HfNiSi2 (Pmm2)

This crystal was built from HfTiSi2 (Pmm2; itself made from TiSi by substitution) by replacing Ti by Ni.

PBEsol: plane-wave DFT (VASP), gave the structure
PET-OMat-S: machine-learned potential, relaxed for itself

Computing times, on virtual CPUs of a shared server
Method | k-points | One run
PBEsol (VASP) | 9×2×7 | 10 min on 2 CPUs
PET-OMat-S | n/a | under 1 s on 1 CPU
One run is the wall time to compute the 16-atom cell from scratch, at fixed geometry with those k-points, plus any analysis of its bands, orbitals and charges, which differs between methods.

An atom moved by 1.0 Å as the cell relaxed, so its bonds may not be those that it was built with. A machine-learned potential finds that this structure, once disturbed, distorts and gains at least 53 meV per atom. The density of states is a broadened average over interpolated bands, and can be 20% or more from the value at the Fermi level itself. The properties listed below are for a state with no moment on Ni.

The crystal is orthorhombic (Pmm2). Its primitive cell in fractional coordinates:
a, b, c = 3.729, 12.748, 4.871 Å; α, β, γ = 90°, 90°, 90°
Si 0 0.3862 0.616
Si 0 0.158 0.5436
Si 0.5 0.1422 0.8966
Si 0.5 0.4083 0.2216
Si 0 0.842 0.5436
Si 0 0.6138 0.616
Si 0.5 0.5917 0.2216
Si 0.5 0.8578 0.8966
Ni 0.5 0.2732 0.5637
Ni 0.5 0.7268 0.5637
Ni 0.5 0.5 0.6433
Ni 0 0.5 0.0002
Hf 0 0.2701 0.0878
Hf 0.5 0 0.4019
Hf 0 0 0.9078
Hf 0 0.7299 0.0878

Property | Method and value
Formation energy (eV/atom) | PBEsol gives −0.505, PET-OMat-S gives −0.425
Volume per atom (Å³) | PBEsol gives 14.47, PET-OMat-S gives 14.94
Density of states within 0.4 eV of E_F (states/eV per atom) | PBEsol gives 0.41

It has no band gap in PBEsol, and the states at the Fermi level are mainly Ni d and Hf d.

At 0 K, PET-OMat-S finds it unstable, with imaginary vibration at the zone centre (down to 48i cm⁻¹).